Relaxed structures: Ta2Mn3Al

Biaxial strain was applied to Ta2Mn3Al in the (110) plane. Positive strain is tensile. The atoms and the rest of the lattice relaxed, so that the only stress is the imposed one.

Ta2Mn3Al (P4/mmm), spin-polarized, relaxed in PBEsol (GPAW):
{"group": "P4/mmm", "cell": {"a": 3.034, "c": 8.775}, "sites": [["Al", "1b", 0, 0, 0.5], ["Mn", "1c", 0.5, 0.5, 0], ["Mn", "2h", 0.5, 0.5, 0.3392], ["Ta", "2g", 0, 0, 0.1747]]}

Ta2Mn3Al (P4/mmm), spin-polarized, relaxed in optB86b-vdW (VASP):
{"group": "P4/mmm", "cell": {"a": 3.044, "c": 8.799}, "sites": [["Al", "1b", 0, 0, 0.5], ["Mn", "1c", 0.5, 0.5, 0], ["Mn", "2h", 0.5, 0.5, 0.3396], ["Ta", "2g", 0, 0, 0.1747]]}

Ta2Mn3Al (P4/mmm), spin-polarized, relaxed in rMS-RPBEl (VASP):
{"group": "P4/mmm", "cell": {"a": 3.05, "c": 8.796}, "sites": [["Al", "1b", 0, 0, 0.5], ["Mn", "1c", 0.5, 0.5, 0], ["Mn", "2h", 0.5, 0.5, 0.3391], ["Ta", "2g", 0, 0, 0.1739]]}

Ta2Mn3Al (P4/mmm), -1.2% biaxial strain in the (110) plane, spin-polarized, relaxed in PBEsol (GPAW):
{"group": "Cmmm", "cell": {"a": 4.239, "b": 4.333, "c": 8.669}, "sites": [["Al", "2d", 0, 0, 0.5], ["Mn", "2b", 0, 0.5, 0], ["Mn", "4l", 0, 0.5, 0.3408], ["Ta", "4k", 0, 0, 0.1751]]}

Ta2Mn3Al (P4/mmm), -1.2% biaxial strain in the (110) plane, spin-polarized, relaxed in optB86b-vdW (VASP):
{"group": "Cmmm", "cell": {"a": 4.254, "b": 4.349, "c": 8.693}, "sites": [["Al", "2d", 0, 0, 0.5], ["Mn", "2b", 0, 0.5, 0], ["Mn", "4l", 0, 0.5, 0.3411], ["Ta", "4k", 0, 0, 0.1751]]}

Ta2Mn3Al (P4/mmm), -1.2% biaxial strain in the (110) plane, spin-polarized, relaxed in rMS-RPBEl (VASP):
{"group": "Cmmm", "cell": {"a": 4.262, "b": 4.352, "c": 8.691}, "sites": [["Al", "2d", 0, 0, 0.5], ["Mn", "2b", 0, 0.5, 0], ["Mn", "4l", 0, 0.5, 0.3404], ["Ta", "4k", 0, 0, 0.1744]]}

Ta2Mn3Al (P4/mmm), -2.4% biaxial strain in the (110) plane, spin-polarized, relaxed in PBEsol (GPAW):
{"group": "Cmmm", "cell": {"a": 4.188, "b": 4.375, "c": 8.564}, "sites": [["Al", "2d", 0, 0, 0.5], ["Mn", "2b", 0, 0.5, 0], ["Mn", "4l", 0, 0.5, 0.3422], ["Ta", "4k", 0, 0, 0.1754]]}

Ta2Mn3Al (P4/mmm), -2.4% biaxial strain in the (110) plane, spin-polarized, relaxed in optB86b-vdW (VASP):
{"group": "Cmmm", "cell": {"a": 4.202, "b": 4.391, "c": 8.588}, "sites": [["Al", "2d", 0, 0, 0.5], ["Mn", "2b", 0, 0.5, 0], ["Mn", "4l", 0, 0.5, 0.3425], ["Ta", "4k", 0, 0, 0.1755]]}

Ta2Mn3Al (P4/mmm), -2.4% biaxial strain in the (110) plane, spin-polarized, relaxed in rMS-RPBEl (VASP):
{"group": "Cmmm", "cell": {"a": 4.21, "b": 4.393, "c": 8.585}, "sites": [["Al", "2d", 0, 0, 0.5], ["Mn", "2b", 0, 0.5, 0], ["Mn", "4l", 0, 0.5, 0.3411], ["Ta", "4k", 0, 0, 0.1747]]}

Ta2Mn3Al (P4/mmm), -3.6% biaxial strain in the (110) plane, spin-polarized, relaxed in PBEsol (GPAW):
{"group": "Cmmm", "cell": {"a": 4.136, "b": 4.416, "c": 8.459}, "sites": [["Al", "2d", 0, 0, 0.5], ["Mn", "2b", 0, 0.5, 0], ["Mn", "4l", 0, 0.5, 0.3434], ["Ta", "4k", 0, 0, 0.1757]]}

Ta2Mn3Al (P4/mmm), -3.6% biaxial strain in the (110) plane, spin-polarized, relaxed in optB86b-vdW (VASP):
{"group": "Cmmm", "cell": {"a": 4.15, "b": 4.433, "c": 8.482}, "sites": [["Al", "2d", 0, 0, 0.5], ["Mn", "2b", 0, 0.5, 0], ["Mn", "4l", 0, 0.5, 0.3437], ["Ta", "4k", 0, 0, 0.1758]]}

Ta2Mn3Al (P4/mmm), -3.6% biaxial strain in the (110) plane, spin-polarized, relaxed in rMS-RPBEl (VASP):
{"group": "Cmmm", "cell": {"a": 4.158, "b": 4.432, "c": 8.48}, "sites": [["Al", "2d", 0, 0, 0.5], ["Mn", "2b", 0, 0.5, 0], ["Mn", "4l", 0, 0.5, 0.3423], ["Ta", "4k", 0, 0, 0.175]]}

Ta2Mn3Al (P4/mmm), -3.6% biaxial strain in the (110) plane, other dimensions held, spin-polarized, relaxed in PBEsol (GPAW):
{"group": "Cmmm", "cell": {"a": 4.136, "b": 4.291, "c": 8.459}, "sites": [["Al", "2d", 0, 0, 0.5], ["Mn", "2b", 0, 0.5, 0], ["Mn", "4l", 0, 0.5, 0.3437], ["Ta", "4k", 0, 0, 0.1757]]}

Ta2Mn3Al (P4/mmm), -3.6% biaxial strain in the (110) plane, other dimensions held, spin-polarized, relaxed in optB86b-vdW (VASP):
{"group": "Cmmm", "cell": {"a": 4.15, "b": 4.305, "c": 8.482}, "sites": [["Al", "2d", 0, 0, 0.5], ["Mn", "2b", 0, 0.5, 0], ["Mn", "4l", 0, 0.5, 0.3439], ["Ta", "4k", 0, 0, 0.1758]]}

Ta2Mn3Al (P4/mmm), -3.6% biaxial strain in the (110) plane, other dimensions held, spin-polarized, relaxed in rMS-RPBEl (VASP):
{"group": "Cmmm", "cell": {"a": 4.158, "b": 4.314, "c": 8.48}, "sites": [["Al", "2d", 0, 0, 0.5], ["Mn", "2b", 0, 0.5, 0], ["Mn", "4l", 0, 0.5, 0.3438], ["Ta", "4k", 0, 0, 0.1754]]}
